Relaxed structures: SiGe3O8

One point defect at a time was put into SiGe3O8: O vacancy (site 3 of 4); O vacancy (site 4 of 4); Ge interstitial. The perfect cell has 24 atoms. Its lattice was held, and the atoms relaxed.

SiGe3O8 (C2), relaxed in PBE+D3(BJ) (CP2K):
{"group": "C2", "cell": {"a": 6.962, "b": 6.94, "c": 7.012, "beta": 90.13}, "sites": [["Ge", "2a", 0, 0.8274, 0], ["Ge", "4c", 0.1723, 0.4986, 0.2559], ["O", "4c", 0.0186, 0.6988, 0.2176], ["O", "4c", 0.0267, 0.2962, 0.3047], ["O", "4c", 0.188, 0.0327, 0.5368], ["O", "4c", 0.2051, 0.9752, 0.9641], ["Si", "2b", 0, 0.1697, 0.5]]}

A neutral O vacancy (site 3 of 4) in SiGe3O8 (C2), 24-atom cell, relaxed in r2SCAN (VASP):
23
Lattice="-4.9781 4.9781 0 -4.9829 -4.9829 -0.0007 -4.98 -0.0019 7.0254" pbc="T T T"
Ge -3.414 -3.174 0.113
O -3.701 3.158 0.361
O -3.709 0.476 1.331
O -8.694 0.751 1.485
Ge -4.025 -1.237 1.574
Ge -9.064 -0.915 1.8
O -5.763 -1.314 1.914
O -5.795 3.954 2.145
O -8.324 3.451 3.179
O -8.222 -1.381 3.259
Ge -6.494 -1.577 3.481
Ge -6.633 3.45 3.597
O -6.278 -3.236 3.946
O -6.182 1.805 3.928
O -5.946 -0.613 4.83
O -11.344 -0.602 5.05
Si -5.796 0.95 5.244
Si -10.946 0.955 5.322
O -9.35 1.003 5.623
O -9.258 -3.701 5.705
O -6.719 1.31 6.526
O -11.703 1.585 6.621
Ge -8.383 1.492 6.983

A neutral O vacancy (site 3 of 4) in SiGe3O8 (C2), 24-atom cell, relaxed in PBEsol (VASP):
23
Lattice="-4.9895 4.9895 0 -4.9948 -4.9948 -0.0021 -4.9907 -0.0012 7.0871" pbc="T T T"
Ge -3.435 -3.195 0.112
O -3.7 3.159 0.37
O -3.718 0.466 1.338
O -8.722 0.747 1.494
Ge -4.023 -1.252 1.592
Ge -9.072 -0.929 1.817
O -5.765 -1.328 1.934
O -5.797 3.953 2.164
O -8.332 3.467 3.203
O -8.229 -1.371 3.288
Ge -6.495 -1.571 3.51
Ge -6.636 3.467 3.625
O -6.298 -3.236 3.98
O -6.204 1.814 3.963
O -5.948 -0.612 4.869
O -11.375 -0.599 5.085
Si -5.822 0.961 5.291
Si -10.983 0.967 5.366
O -9.378 1.015 5.675
O -9.288 -3.695 5.753
O -6.745 1.305 6.586
O -11.74 1.59 6.679
Ge -8.414 1.485 7.046

A neutral O vacancy (site 3 of 4) in SiGe3O8 (C2), 24-atom cell, relaxed in PBE+D3(BJ) (CP2K):
23
Lattice="-4.9073 4.9073 0 -4.9226 -4.9226 0.008 -4.9207 -0.0134 7.0159" pbc="T T T"
Ge -3.342 -3.106 0.098
O -3.615 3.237 0.266
O -3.701 0.59 1.388
O -8.634 0.826 1.542
Ge -3.999 -1.164 1.579
Ge -8.984 -0.883 1.789
O -5.772 -1.275 1.881
O -5.806 3.856 2.076
O -8.293 3.434 3.239
O -8.205 -1.403 3.294
Ge -6.446 -1.602 3.487
Ge -6.569 3.356 3.601
O -6.224 -3.301 3.901
O -6.166 1.663 3.887
O -5.88 -0.707 4.911
O -11.13 -0.699 5.111
Si -5.696 0.888 5.241
Si -10.756 0.891 5.316
O -9.062 -3.669 5.617
O -9.132 0.959 5.554
O -6.527 1.297 6.591
O -11.454 1.55 6.652
Ge -8.235 1.514 6.967

A neutral O vacancy (site 4 of 4) in SiGe3O8 (C2), 24-atom cell, relaxed in r2SCAN (VASP):
23
Lattice="-4.9781 4.9781 0 -4.9829 -4.9829 -0.0007 -4.98 -0.0019 7.0254" pbc="T T T"
Ge -3.467 -3.41 0.043
O -8.302 -1.727 0.216
O -3.595 -1.705 0.361
O -3.583 0.851 1.362
O -8.781 0.696 1.512
Ge -8.982 -1.046 1.671
Ge -4.033 -0.777 1.776
O -5.715 3.617 1.941
O -5.739 -0.951 2.157
O -8.269 -1.505 3.198
O -8.219 3.702 3.249
Ge -6.52 3.373 3.479
Ge -6.569 -1.573 3.57
O -6.202 -3.24 3.879
O -6.435 1.702 3.98
O -10.956 -0.688 4.84
O -6.329 -0.674 5.059
Si -10.84 0.887 5.225
Si -6.168 0.908 5.364
O -9.335 1.176 5.669
O -9.674 -3.786 5.896
O -11.854 1.244 6.436
Ge -8.051 1.531 6.813

A neutral O vacancy (site 4 of 4) in SiGe3O8 (C2), 24-atom cell, relaxed in PBEsol (VASP):
23
Lattice="-4.9895 4.9895 0 -4.9948 -4.9948 -0.0021 -4.9907 -0.0012 7.0871" pbc="T T T"
Ge -3.489 -3.432 0.048
O -8.303 -1.741 0.227
O -3.597 -1.72 0.369
O -3.587 0.842 1.366
O -8.805 0.685 1.522
Ge -8.989 -1.065 1.687
Ge -4.029 -0.792 1.791
O -5.715 3.604 1.96
O -5.741 -0.945 2.18
O -8.279 -1.502 3.225
O -8.225 3.716 3.274
Ge -6.521 3.39 3.506
Ge -6.574 -1.56 3.599
O -6.219 -3.235 3.909
O -6.456 1.715 4.016
O -10.974 -0.683 4.871
O -6.353 -0.671 5.102
Si -10.88 0.901 5.266
Si -6.2 0.922 5.412
O -9.37 1.197 5.721
O -9.713 -3.785 5.957
O -11.9 1.237 6.486
Ge -8.083 1.525 6.872

A neutral O vacancy (site 4 of 4) in SiGe3O8 (C2), 24-atom cell, relaxed in PBE+D3(BJ) (CP2K):
23
Lattice="-4.9073 4.9073 0 -4.9226 -4.9226 0.008 -4.9207 -0.0134 7.0159" pbc="T T T"
Ge -3.364 -3.335 0.048
O -8.181 -1.628 0.184
O -3.527 -1.596 0.302
O -3.572 0.922 1.394
O -8.74 0.768 1.543
Ge -8.9 -1.011 1.677
Ge -4.017 -0.741 1.777
O -5.728 3.601 1.905
O -5.753 -0.985 2.106
O -8.252 -1.475 3.258
O -8.196 3.634 3.3
Ge -6.468 3.3 3.491
Ge -6.522 -1.605 3.586
O -6.224 -3.316 3.88
O -6.361 1.58 3.914
O -10.835 -0.788 4.944
O -6.198 -0.751 5.116
Si -10.665 0.817 5.253
Si -6.015 0.859 5.337
O -9.111 1.126 5.543
O -9.413 -3.747 5.766
O -11.544 1.229 6.571
Ge -7.897 1.52 6.797

A neutral Ge interstitial in SiGe3O8 (C2), 24-atom cell, relaxed in r2SCAN (VASP):
25
Lattice="-4.9781 4.9781 0 -4.9829 -4.9829 -0.0007 -4.98 -0.0019 7.0254" pbc="T T T"
O -3.697 -1.6 0.113
Ge -3.281 1.574 0.121
O -8.272 -1.711 0.494
O -8.868 0.862 1.313
O -3.772 0.789 1.602
Ge -4.074 -0.935 1.679
Ge -9.041 -0.818 1.797
O -5.769 -1.094 2.024
O -5.708 3.793 2.016
Ge -6.465 2.144 2.311
O -8.038 3.268 2.862
O -8.226 -1.194 3.31
Ge -6.541 -1.546 3.522
O -6.076 -3.168 3.888
O -6.526 1.958 4.282
Ge -7.669 3.545 4.797
O -11.062 -0.554 4.893
O -6.003 -0.618 4.885
Si -10.755 0.966 5.249
Si -5.883 0.917 5.345
O -9.268 -3.808 5.471
O -9.218 1.142 5.754
O -11.679 1.53 6.47
O -6.605 1.164 6.773
Ge -8.379 -3.305 6.869

A neutral Ge interstitial in SiGe3O8 (C2), 24-atom cell, relaxed in PBEsol (VASP):
25
Lattice="-4.9895 4.9895 0 -4.9948 -4.9948 -0.0021 -4.9907 -0.0012 7.0871" pbc="T T T"
O -3.749 -1.612 0.121
Ge -3.301 1.581 0.091
O -8.282 -1.703 0.455
O -8.84 0.861 1.355
O -3.804 0.809 1.583
Ge -4.082 -0.926 1.696
Ge -9.032 -0.838 1.8
O -5.697 3.813 2.031
O -5.783 -1.055 2.064
Ge -6.464 2.157 2.307
O -8.044 3.3 2.88
O -8.24 -1.229 3.327
Ge -6.546 -1.55 3.559
O -6.1 -3.183 3.918
O -6.511 1.955 4.303
Ge -7.709 3.521 4.846
O -6.016 -0.64 4.942
O -11.138 -0.549 4.973
Si -10.808 0.981 5.305
Si -5.892 0.91 5.388
O -9.273 -3.865 5.552
O -9.248 1.135 5.784
O -11.701 1.587 6.543
O -6.628 1.166 6.821
Ge -8.4 -3.315 6.951

A neutral Ge interstitial in SiGe3O8 (C2), 24-atom cell, relaxed in PBE+D3(BJ) (CP2K):
25
Lattice="-4.9073 4.9073 0 -4.9226 -4.9226 0.008 -4.9207 -0.0134 7.0159" pbc="T T T"
O -3.728 -1.489 0.03
Ge -3.176 1.553 0.149
O -8.108 -1.63 0.453
O -8.685 0.938 1.336
O -3.766 0.838 1.648
Ge -4.078 -0.92 1.668
Ge -8.944 -0.769 1.786
O -5.698 3.819 1.948
O -5.802 -1.01 2.022
Ge -6.323 2.054 2.28
O -8.006 3.159 2.845
O -8.211 -1.223 3.358
Ge -6.503 -1.591 3.539
O -6.021 -3.251 3.819
O -6.503 1.824 4.298
Ge -7.651 3.537 4.821
O -5.904 -0.751 4.967
O -10.868 -0.631 5.019
Si -10.567 0.919 5.252
O -9.093 -3.841 5.402
Si -5.801 0.824 5.354
O -9.003 1.149 5.694
O -11.449 1.601 6.476
Ge -8.265 -3.213 6.81
O -6.415 1.095 6.847
